Relaxed structures: CaLa2Ni4Ga2

In CaLa2Ni4Ga2, one Ni atom in 12 (4-fold site) was replaced by Mn, Co or Cu. All runs used one cell of 27 atoms, in which the atoms and the lattice relaxed.

CaLa2Ni4Ga2 (C2/m), relaxed in HSE06:
{"group": "C2/m", "cell": {"a": 10.224, "b": 4.199, "c": 8.216, "beta": 98.37}, "sites": [["Ca", "2a", 0, 0, 0], ["Ga", "4i", 0.1827, 0.5, 0.793], ["La", "4i", 0.1195, 0.5, 0.3756], ["Ni", "4i", 0.0911, 0, 0.6371], ["Ni", "4i", 0.2449, 0.5, 0.0889]]}

Mn substituting for Ni (4-fold site) in CaLa2Ni4Ga2 (C2/m), 1 in 12, spin-polarized, relaxed in r2SCAN:
27
Lattice="5.1645 -6.3088 0.0179 -5.1645 -6.3088 -0.0179 1.4417 0 -8.0939" pbc="T T T"
Ca 1.439 -8.401 -8.09
Ca 1.439 -4.216 -8.09
Ni -1.283 -8.404 -7.383
Ni 3.857 -6.309 -7.378
Ni -1.283 -4.214 -7.383
Ga 4.424 -8.41 -6.387
Ga -0.731 -6.309 -6.386
Ga 4.424 -4.207 -6.387
Ni 0.014 -8.405 -5.187
Ni 0.014 -4.213 -5.187
La 2.139 -10.484 -5.107
La 2.159 -6.309 -5.052
Ni 5.177 -6.309 -5.137
La 2.139 -2.133 -5.107
La -0.755 -10.425 -3.038
La -0.598 -6.309 -3.046
La -0.755 -2.193 -3.038
Ni 1.456 -8.392 -2.939
Mn -3.753 -6.309 -2.927
Ni 1.456 -4.225 -2.939
Ga -3.01 -8.446 -1.677
Ga 2.249 -6.309 -1.7
Ga -3.01 -4.172 -1.677
Ni 2.719 -8.402 -0.677
Ni -2.427 -6.309 -0.712
Ni 2.719 -4.216 -0.677
Ca 5.132 -6.309 0.01

Mn substituting for Ni (4-fold site) in CaLa2Ni4Ga2 (C2/m), 1 in 12, spin-polarized, relaxed in PBEsol:
27
Lattice="5.1022 -6.2332 0.0231 -5.1022 -6.2332 -0.0231 1.4158 0 -8.0004" pbc="T T T"
Ca 1.417 -8.308 -7.997
Ca 1.417 -4.159 -7.997
Ni -1.293 -8.305 -7.31
Ni 3.791 -6.233 -7.288
Ni -1.293 -4.161 -7.31
Ga 4.372 -8.308 -6.288
Ga -0.735 -6.233 -6.295
Ga 4.372 -4.159 -6.288
Ni 0.01 -8.31 -5.105
Ni 0.01 -4.157 -5.105
La 2.125 -10.363 -5.019
La 2.118 -6.233 -4.995
Ni 5.126 -6.233 -5.041
La 2.125 -2.104 -5.019
La -0.733 -10.345 -2.999
La -0.653 -6.233 -3.005
La -0.733 -2.121 -2.999
Ni 1.413 -8.288 -2.922
Mn -3.695 -6.233 -2.925
Ni 1.413 -4.179 -2.922
Ga -2.972 -8.335 -1.705
Ga 2.184 -6.233 -1.693
Ga -2.972 -4.132 -1.705
Ni 2.71 -8.307 -0.676
Ni -2.396 -6.233 -0.715
Ni 2.71 -4.16 -0.676
Ca 5.083 -6.233 0.017

Mn substituting for Ni (4-fold site) in CaLa2Ni4Ga2 (C2/m), 1 in 12, spin-polarized, relaxed in HSE06:
27
Lattice="5.1345 -6.385 0.0654 -5.1345 -6.385 -0.0654 1.359 0 -8.1402" pbc="T T T"
Ca 6.448 -6.385 -8.047
Ni -1.351 -8.503 -7.425
Ni 3.752 -6.385 -7.385
Ni -1.351 -4.267 -7.425
Ga 4.328 -8.513 -6.422
Ga -0.805 -6.385 -6.439
Ga 4.328 -4.257 -6.422
La 2.078 -10.593 -5.159
Ni -0.042 -8.501 -5.217
Ni -0.042 -4.269 -5.217
La 2.078 -2.177 -5.159
La 2.14 -6.385 -5.076
Ni 5.089 -6.385 -5.087
La -0.806 -10.483 -3.085
La -0.574 -6.385 -3.084
La -0.806 -2.287 -3.085
Ni 1.443 -8.501 -2.967
Mn -3.76 -6.385 -2.965
Ni 1.443 -4.269 -2.967
Ga -3.02 -8.554 -1.672
Ga 2.263 -6.385 -1.68
Ga -3.02 -4.216 -1.672
Ni 2.712 -8.501 -0.674
Ni -2.425 -6.385 -0.746
Ni 2.712 -4.269 -0.674
Ca -0.004 -8.492 -0.003
Ca -0.004 -4.278 -0.003

Co substituting for Ni (4-fold site) in CaLa2Ni4Ga2 (C2/m), 1 in 12, relaxed in r2SCAN:
27
Lattice="5.1297 -6.2267 0.0276 -5.1297 -6.2267 -0.0276 1.4178 0 -8.1172" pbc="T T T"
Ca 1.415 -8.307 -8.115
Ca 1.415 -4.146 -8.115
Ni -1.317 -8.301 -7.425
Ni 3.809 -6.227 -7.415
Ni -1.317 -4.152 -7.425
Ga 4.377 -8.299 -6.41
Ga -0.747 -6.227 -6.405
Ga 4.377 -4.155 -6.41
Ni -0.023 -8.314 -5.19
Ni 5.088 -6.227 -5.192
Ni -0.023 -4.139 -5.19
La 2.081 -6.227 -5.057
La 2.103 -10.396 -5.043
La 2.103 -2.058 -5.043
La -0.666 -10.426 -3.057
La -0.666 -2.028 -3.057
Co -3.616 -6.227 -2.957
La -0.723 -6.227 -3.043
Ni 1.43 -8.302 -2.93
Ni 1.43 -4.151 -2.93
Ga -2.962 -8.286 -1.723
Ga 2.154 -6.227 -1.694
Ga -2.962 -4.168 -1.723
Ni 2.725 -8.311 -0.701
Ni -2.373 -6.227 -0.686
Ni 2.725 -4.143 -0.701
Ca -5.117 -6.227 -0.032

Co substituting for Ni (4-fold site) in CaLa2Ni4Ga2 (C2/m), 1 in 12, relaxed in PBEsol:
27
Lattice="5.0767 -6.1655 0.0369 -5.0767 -6.1655 -0.0369 1.3879 0 -8.0351" pbc="T T T"
Ca 1.384 -8.224 -8.034
Ca 1.384 -4.108 -8.034
Ni -1.329 -8.22 -7.353
Ni -1.329 -4.111 -7.353
Ni 3.743 -6.166 -7.332
Ga 4.334 -8.216 -6.316
Ga -0.739 -6.166 -6.328
Ga 4.334 -4.115 -6.316
Ni -0.013 -8.231 -5.11
Ni 5.06 -6.166 -5.105
Ni -0.013 -4.1 -5.11
La 2.094 -10.287 -4.997
La 2.074 -6.166 -5.006
La 2.094 -2.044 -4.997
La -0.686 -10.321 -3.02
Co -3.627 -6.166 -2.98
La -0.736 -6.166 -3.016
La -0.686 -2.01 -3.02
Ni 1.391 -8.224 -2.919
Ni 1.391 -4.107 -2.919
Ga -2.948 -8.203 -1.732
Ga 2.114 -6.166 -1.691
Ga -2.948 -4.129 -1.732
Ni 2.707 -8.229 -0.688
Ni -2.339 -6.166 -0.69
Ni 2.707 -4.102 -0.688
Ca -5.066 -6.166 -0.041

Co substituting for Ni (4-fold site) in CaLa2Ni4Ga2 (C2/m), 1 in 12, relaxed in HSE06:
27
Lattice="5.0868 -6.278 0.082 -5.0868 -6.278 -0.082 1.32 0 -8.1544" pbc="T T T"
Ca 1.311 -8.375 -8.152
Ca 1.311 -4.181 -8.152
Ni -1.409 -8.368 -7.474
Ni -1.409 -4.188 -7.474
Ni 3.695 -6.278 -7.408
Ga -0.816 -6.278 -6.464
Ga 4.265 -8.366 -6.431
Ga 4.265 -4.19 -6.431
Ni -0.095 -8.391 -5.228
Ni -0.095 -4.165 -5.228
La 2.015 -6.278 -5.071
Ni 4.969 -6.278 -5.149
La 2.042 -10.489 -5.048
La 2.042 -2.067 -5.048
La -0.699 -10.516 -3.078
La -0.769 -6.278 -3.073
La -0.699 -2.04 -3.078
Ni 1.402 -8.362 -2.954
Co -3.565 -6.278 -2.992
Ni 1.402 -4.194 -2.954
Ga -2.946 -8.347 -1.751
Ga -2.946 -4.209 -1.751
Ga 2.119 -6.278 -1.654
Ni 2.701 -8.384 -0.699
Ni -2.332 -6.278 -0.717
Ni 2.701 -4.172 -0.699
Ca -5.066 -6.278 -0.085

Cu substituting for Ni (4-fold site) in CaLa2Ni4Ga2 (C2/m), 1 in 12, relaxed in r2SCAN:
27
Lattice="5.1531 -6.2928 0.0338 -5.1531 -6.2928 -0.0338 1.4132 0 -8.0556" pbc="T T T"
Ca 6.545 -6.293 -8.012
Ni -1.322 -8.39 -7.362
Ni -1.322 -4.196 -7.362
Ni 3.828 -6.293 -7.325
Ga -0.754 -6.293 -6.388
Ga 4.398 -8.391 -6.341
Ga 4.398 -4.194 -6.341
Ni -0.017 -8.381 -5.153
Ni -0.017 -4.205 -5.153
La 2.105 -10.463 -5.054
Ni 5.145 -6.293 -5.092
La 2.105 -2.122 -5.054
La 2.128 -6.293 -5.022
La -0.726 -10.421 -3.04
La -0.641 -6.293 -3.047
La -0.726 -2.164 -3.04
Ni 1.443 -8.391 -2.907
Cu -3.758 -6.293 -2.933
Ni 1.443 -4.195 -2.907
Ga -2.991 -8.411 -1.693
Ga 2.199 -6.293 -1.677
Ga -2.991 -4.175 -1.693
Ni 2.745 -8.382 -0.678
Ni -2.438 -6.293 -0.734
Ni 2.745 -4.204 -0.678
Ca 0.002 -8.384 -0.003
Ca 0.002 -4.202 -0.003

Cu substituting for Ni (4-fold site) in CaLa2Ni4Ga2 (C2/m), 1 in 12, relaxed in PBEsol:
27
Lattice="5.0962 -6.2371 0.0411 -5.0962 -6.2371 -0.0411 1.3856 0 -7.9735" pbc="T T T"
Ca 6.464 -6.237 -7.922
Ni -1.331 -8.315 -7.292
Ni -1.331 -4.159 -7.292
Ni 3.764 -6.237 -7.249
Ga 4.343 -8.317 -6.251
Ga -0.753 -6.237 -6.301
Ga 4.343 -4.157 -6.251
Ni -0.014 -8.308 -5.082
Ni -0.014 -4.166 -5.082
La 2.087 -10.375 -4.997
La 2.107 -6.237 -4.973
Ni 5.078 -6.237 -5.01
La 2.087 -2.099 -4.997
La -0.732 -10.332 -3.01
La -0.655 -6.237 -3.011
La -0.732 -2.142 -3.01
Ni 1.414 -8.315 -2.901
Cu -3.731 -6.237 -2.921
Ni 1.414 -4.159 -2.901
Ga -2.964 -8.336 -1.704
Ga 2.169 -6.237 -1.682
Ga -2.964 -4.138 -1.704
Ni 2.726 -8.308 -0.669
Ni -2.398 -6.237 -0.73
Ni 2.726 -4.166 -0.669
Ca 0.003 -8.311 -0.002
Ca 0.003 -4.163 -0.002

Cu substituting for Ni (4-fold site) in CaLa2Ni4Ga2 (C2/m), 1 in 12, relaxed in HSE06:
27
Lattice="5.1308 -6.337 0.0782 -5.1308 -6.337 -0.0782 1.338 0 -8.0918" pbc="T T T"
Ca 6.446 -6.337 -8.002
Ni -1.386 -8.448 -7.4
Ni -1.386 -4.226 -7.4
Ni 3.736 -6.337 -7.326
Ga 4.321 -8.451 -6.363
Ga -0.813 -6.337 -6.446
Ga 4.321 -4.223 -6.363
Ni -0.07 -8.44 -5.167
Ni -0.07 -4.234 -5.167
La 2.063 -10.537 -5.074
Ni 5.063 -6.337 -5.066
La 2.063 -2.137 -5.074
La 2.092 -6.337 -5.039
La -0.766 -10.485 -3.067
La -0.661 -6.337 -3.065
La -0.766 -2.189 -3.067
Cu -3.769 -6.337 -2.993
Ni 1.426 -8.453 -2.931
Ni 1.426 -4.221 -2.931
Ga -2.991 -8.472 -1.701
Ga 2.186 -6.337 -1.654
Ga -2.991 -4.202 -1.701
Ni -2.426 -6.337 -0.77
Ni 2.736 -8.44 -0.672
Ni 2.736 -4.234 -0.672
Ca 0.002 -8.442 -0.003
Ca 0.002 -4.232 -0.003
